Crystal record: BeGd3CrS7 (P63)

The starting structure is Materials Project mp-1191816.

VASP relaxed the atoms and the lattice in PBE+U, with PBE PAW potentials (Be, S, Cr_pv, Gd), a 520 eV cutoff, Gaussian smearing of 0.05 eV, U = 6 eV on Gd f and 3×3×4 k-points along the computed cell's own vectors. The spins are collinear and spin–orbit coupling is left out, so no moment has an orbital part. An atom's moment is the part within a sphere round it, so the atoms' moments needn't add up to the cell's. In a test, such moments on V to Ni lay typically 0.2 to 0.4 μB from measured ordered moments. In a test, a search of spin orders like the one below ended with antiparallel spins for three in four known antiferromagnets, and with parallel ones for seven in eight ferromagnets.

Computing times, on virtual CPUs of a shared Intel Xeon server
Method | k-points | Work | Runs | Total CPU time
PBE+U (VASP) | 3×3×4 | 1 cell of 24 atoms, relaxed | 6 | 29 h
A total includes any relaxation, mostly from another method's geometry, and further runs for band edges, spin states, other properties or references, whose cells and meshes can differ.

The PBE+U formation energy is against the pure elements, each relaxed by the same method. It includes the fitted corrections of Wang et al. (2021) that the Materials Project uses: −0.503 eV for each S. In a test on known compounds, such values lay typically 0.05 eV per atom from measured enthalpies, and over 0.18 in one case of ten. It doesn't show whether the crystal is stable against other compounds.

Property | Method and value
Net spin moment of the 24-atom cell | PBE+U gives 0.00 μB
Formation energy | PBE+U gives −1.869 eV/atom
Volume | PBE+U gives 20.47 Å³ per atom

In PBE+U the state given has antiparallel spins that cancel, and a gap at the computed k-points. Its spins started with sizes of 4 μB on Cr and 7 μB on Gd. The crystal was first relaxed from a start with parallel spins, and two other patterns of signs were then tried at that geometry. The lower lay 25 meV per atom of Cr or Gd below the first state, so it was relaxed in its turn and is the one given. The first had parallel spins, with a net moment of 48.00 μB for this cell. An order that wasn't tried may lie lower. The relaxation kept the symmetry of the atoms and their starting spins. Any distortions of under 0.02 Å were then averaged out.

The crystal is hexagonal (P63). Its 24-atom cell in POSCAR format:
BeGd3CrS7
1.0
9.6907 0 0
-4.8454 8.3924 0
0 0 6.0418
Be S Cr Gd
2 14 2 6
Direct
0.3333 0.6667 0.8597
0.6667 0.3333 0.3597
0.092 0.8685 0.6887
0.1315 0.2236 0.6887
0.7764 0.908 0.6887
0.908 0.1315 0.1887
0.8685 0.7764 0.1887
0.2236 0.092 0.1887
0.4198 0.8977 0.9905
0.1023 0.5221 0.9905
0.4779 0.5802 0.9905
0.5802 0.1023 0.4905
0.8977 0.4779 0.4905
0.5221 0.4198 0.4905
0.3333 0.6667 0.5106
0.6667 0.3333 0.0106
0 0 0.4445
0 0 0.9445
0.1536 0.7601 0.2719
0.2399 0.3935 0.2719
0.6065 0.8464 0.2719
0.8464 0.2399 0.7719
0.7601 0.6065 0.7719
0.3935 0.1536 0.7719

Spin moments in μB, in the same order of atoms:
PBE+U: 0.00 0.00 −0.02 −0.02 −0.02 0.02 0.02 0.02 0.02 0.02 0.02 −0.02 −0.02 −0.02 0.04 −0.04 2.64 −2.63 −6.86 −6.86 −6.86 6.86 6.86 6.86